Relaxed structures: Sn2S3Se

Biaxial strain was applied to Sn2S3Se in the (0001) plane. Positive strain is tensile. The atoms and the rest of the lattice relaxed, so that the only stress is the imposed one.

Sn2S3Se (P3m1), relaxed in PBEsol+D3(BJ) (GPAW):
{"group": "P3m1", "cell": {"a": 3.659, "c": 11.288}, "sites": [["S", "1b", "1/3", "2/3", 0.4873], ["S", "1b", "1/3", "2/3", 0.9982], ["S", "1c", "2/3", "1/3", 0.2574], ["Se", "1a", 0, 0, 0.7608], ["Sn", "1a", 0, 0, 0.1285], ["Sn", "1c", "2/3", "1/3", 0.6177]]}

Sn2S3Se (P3m1), -1% biaxial strain in the (0001) plane, relaxed in PBE+D3(BJ) (Quantum ESPRESSO):
{"group": "P3m1", "cell": {"a": 3.672, "c": 11.849}, "sites": [["S", "1b", "1/3", "2/3", 0.0027], ["S", "1b", "1/3", "2/3", 0.4926], ["S", "1c", "2/3", "1/3", 0.2523], ["Se", "1a", 0, 0, 0.7563], ["Sn", "1a", 0, 0, 0.128], ["Sn", "1c", "2/3", "1/3", 0.6181]]}

Sn2S3Se (P3m1), -1% biaxial strain in the (0001) plane, relaxed in PBEsol+D3(BJ) (GPAW):
{"group": "P3m1", "cell": {"a": 3.623, "c": 11.379}, "sites": [["S", "1b", "1/3", "2/3", 0.4875], ["S", "1b", "1/3", "2/3", 0.998], ["S", "1c", "2/3", "1/3", 0.2573], ["Se", "1a", 0, 0, 0.761], ["Sn", "1a", 0, 0, 0.1283], ["Sn", "1c", "2/3", "1/3", 0.6179]]}

Sn2S3Se (P3m1), -1% biaxial strain in the (0001) plane, relaxed in optB88-vdW (CP2K):
{"group": "P3m1", "cell": {"a": 3.758, "c": 11.95}, "sites": [["S", "1b", "1/3", "2/3", 0.0048], ["S", "1b", "1/3", "2/3", 0.4906], ["S", "1c", "2/3", "1/3", 0.2542], ["Se", "1a", 0, 0, 0.7539], ["Sn", "1a", 0, 0, 0.1301], ["Sn", "1c", "2/3", "1/3", 0.6164]]}

Sn2S3Se (P3m1), -0.5% biaxial strain in the (0001) plane, relaxed in PBE+D3(BJ) (Quantum ESPRESSO):
{"group": "P3m1", "cell": {"a": 3.69, "c": 11.803}, "sites": [["S", "1b", "1/3", "2/3", 0.0028], ["S", "1b", "1/3", "2/3", 0.4925], ["S", "1c", "2/3", "1/3", 0.2523], ["Se", "1a", 0, 0, 0.7563], ["Sn", "1a", 0, 0, 0.128], ["Sn", "1c", "2/3", "1/3", 0.618]]}

Sn2S3Se (P3m1), -0.5% biaxial strain in the (0001) plane, relaxed in PBEsol+D3(BJ) (GPAW):
{"group": "P3m1", "cell": {"a": 3.641, "c": 11.334}, "sites": [["S", "1b", "1/3", "2/3", 0.4873], ["S", "1b", "1/3", "2/3", 0.9982], ["S", "1c", "2/3", "1/3", 0.2574], ["Se", "1a", 0, 0, 0.7609], ["Sn", "1a", 0, 0, 0.1285], ["Sn", "1c", "2/3", "1/3", 0.6177]]}

Sn2S3Se (P3m1), -0.5% biaxial strain in the (0001) plane, relaxed in optB88-vdW (CP2K):
{"group": "P3m1", "cell": {"a": 3.777, "c": 11.898}, "sites": [["S", "1b", "1/3", "2/3", 0.0048], ["S", "1b", "1/3", "2/3", 0.4905], ["S", "1c", "2/3", "1/3", 0.2543], ["Se", "1a", 0, 0, 0.754], ["Sn", "1a", 0, 0, 0.1302], ["Sn", "1c", "2/3", "1/3", 0.6163]]}

Sn2S3Se (P3m1), +0.5% biaxial strain in the (0001) plane, relaxed in PBE+D3(BJ) (Quantum ESPRESSO):
{"group": "P3m1", "cell": {"a": 3.727, "c": 11.712}, "sites": [["S", "1b", "1/3", "2/3", 0.003], ["S", "1b", "1/3", "2/3", 0.4925], ["S", "1c", "2/3", "1/3", 0.2522], ["Se", "1a", 0, 0, 0.7562], ["Sn", "1a", 0, 0, 0.1281], ["Sn", "1c", "2/3", "1/3", 0.618]]}

Sn2S3Se (P3m1), +0.5% biaxial strain in the (0001) plane, relaxed in PBEsol+D3(BJ) (GPAW):
{"group": "P3m1", "cell": {"a": 3.678, "c": 11.239}, "sites": [["S", "1b", "1/3", "2/3", 0.487], ["S", "1b", "1/3", "2/3", 0.9985], ["S", "1c", "2/3", "1/3", 0.2575], ["Se", "1a", 0, 0, 0.7606], ["Sn", "1a", 0, 0, 0.1288], ["Sn", "1c", "2/3", "1/3", 0.6175]]}

Sn2S3Se (P3m1), +0.5% biaxial strain in the (0001) plane, relaxed in optB88-vdW (CP2K):
{"group": "P3m1", "cell": {"a": 3.815, "c": 11.795}, "sites": [["S", "1b", "1/3", "2/3", 0.0048], ["S", "1b", "1/3", "2/3", 0.4901], ["S", "1c", "2/3", "1/3", 0.2545], ["Se", "1a", 0, 0, 0.754], ["Sn", "1a", 0, 0, 0.1304], ["Sn", "1c", "2/3", "1/3", 0.6162]]}

Sn2S3Se (P3m1), +1% biaxial strain in the (0001) plane, relaxed in PBE+D3(BJ) (Quantum ESPRESSO):
{"group": "P3m1", "cell": {"a": 3.746, "c": 11.662}, "sites": [["S", "1b", "1/3", "2/3", 0.0031], ["S", "1b", "1/3", "2/3", 0.4924], ["S", "1c", "2/3", "1/3", 0.2522], ["Se", "1a", 0, 0, 0.7561], ["Sn", "1a", 0, 0, 0.1282], ["Sn", "1c", "2/3", "1/3", 0.6179]]}

Sn2S3Se (P3m1), +1% biaxial strain in the (0001) plane, relaxed in PBEsol+D3(BJ) (GPAW):
{"group": "P3m1", "cell": {"a": 3.696, "c": 11.192}, "sites": [["S", "1b", "1/3", "2/3", 0.4871], ["S", "1b", "1/3", "2/3", 0.9985], ["S", "1c", "2/3", "1/3", 0.2574], ["Se", "1a", 0, 0, 0.7607], ["Sn", "1a", 0, 0, 0.1288], ["Sn", "1c", "2/3", "1/3", 0.6176]]}

Sn2S3Se (P3m1), +1% biaxial strain in the (0001) plane, relaxed in optB88-vdW (CP2K):
{"group": "P3m1", "cell": {"a": 3.834, "c": 11.739}, "sites": [["S", "1b", "1/3", "2/3", 0.0047], ["S", "1b", "1/3", "2/3", 0.4899], ["S", "1c", "2/3", "1/3", 0.2546], ["Se", "1a", 0, 0, 0.7541], ["Sn", "1a", 0, 0, 0.1305], ["Sn", "1c", "2/3", "1/3", 0.6162]]}

Sn2S3Se (P3m1), +1% biaxial strain in the (0001) plane, other dimensions held, relaxed in PBE+D3(BJ) (Quantum ESPRESSO):
{"group": "P3m1", "cell": {"a": 3.746, "c": 11.759}, "sites": [["S", "1b", "1/3", "2/3", 0.0039], ["S", "1b", "1/3", "2/3", 0.4935], ["S", "1c", "2/3", "1/3", 0.2512], ["Se", "1a", 0, 0, 0.7553], ["Sn", "1a", 0, 0, 0.1281], ["Sn", "1c", "2/3", "1/3", 0.618]]}

Sn2S3Se (P3m1), +1% biaxial strain in the (0001) plane, other dimensions held, relaxed in PBEsol+D3(BJ) (GPAW):
{"group": "P3m1", "cell": {"a": 3.696, "c": 11.289}, "sites": [["S", "1b", "1/3", "2/3", 0.4882], ["S", "1b", "1/3", "2/3", 0.9994], ["S", "1c", "2/3", "1/3", 0.2564], ["Se", "1a", 0, 0, 0.7598], ["Sn", "1a", 0, 0, 0.1286], ["Sn", "1c", "2/3", "1/3", 0.6177]]}

Sn2S3Se (P3m1), +1% biaxial strain in the (0001) plane, other dimensions held, relaxed in optB88-vdW (CP2K):
{"group": "P3m1", "cell": {"a": 3.834, "c": 11.847}, "sites": [["S", "1b", "1/3", "2/3", 0.0058], ["S", "1b", "1/3", "2/3", 0.4908], ["S", "1c", "2/3", "1/3", 0.2538], ["Se", "1a", 0, 0, 0.7529], ["Sn", "1a", 0, 0, 0.1306], ["Sn", "1c", "2/3", "1/3", 0.616]]}
